Ag2BC2 (I4/mmm)

Ag2BC2 was modelled from Li2BC2 (I4/mmm; itself made from Sc2BC2 by substitution) by replacing Li by Ag.

How was it computed?
VASP relaxed the cell in PBE, with PBE PAW potentials (B, C, Ag), a 520 eV cutoff, Gaussian smearing of 0.1 eV. A copy was also relaxed with the machine-learned potential SevenNet-l3i5 and PBEsol (GPAW).

Computing times, on virtual CPUs of a shared server
Method | k-points | One run
PBE (VASP) | 12×12×12 | not given
PBEsol (GPAW) | 12×12×12 | 2.2 min on 4 CPUs
r2SCAN (GPAW) | 12×12×12 | 8 min on 6 CPUs
SevenNet-l3i5 | n/a | under 1 s on 1 CPU
One run is the wall time to compute the 5-atom cell from scratch, at fixed geometry with those k-points, plus any analysis of its bands, orbitals and charges, which differs between methods.

The density of states is a broadened average over interpolated bands, and can be 20% or more from the value at the Fermi level itself. The formation energy's elemental references include diamond-cubic C.

Where are the atoms?
data_Ag2BC2
_symmetry_space_group_name_H-M 'I4/mmm'
_symmetry_Int_Tables_number 139
_cell_length_a 3.128
_cell_length_b 3.128
_cell_length_c 13.456
_cell_angle_alpha 90
_cell_angle_beta 90
_cell_angle_gamma 90
loop_
_atom_site_label
_atom_site_fract_x
_atom_site_fract_y
_atom_site_fract_z
Ag1 0 0 0.3577
B1 0 0 0
C1 0 0 0.1083

What is known of its stability?
At 0 K, SevenNet-l3i5 finds no imaginary vibration in a supercell of 20 atoms. In PBE it is unstable against its elements.

What does the calculation predict?
Property | PBE | SevenNet-l3i5 | PBEsol
Formation energy (eV/atom) | 1.161 | 1.165 | 1.221
Volume per atom (Å³) | 13.16 | 12.76 | 12.17
Bulk modulus (GPa) | n/a | 101 | n/a
Density of states at E_F (states/eV per atom) | 0.36 | n/a | 0.35

It has no band gap in PBE, and the states at the Fermi level are mainly Ag d and C p.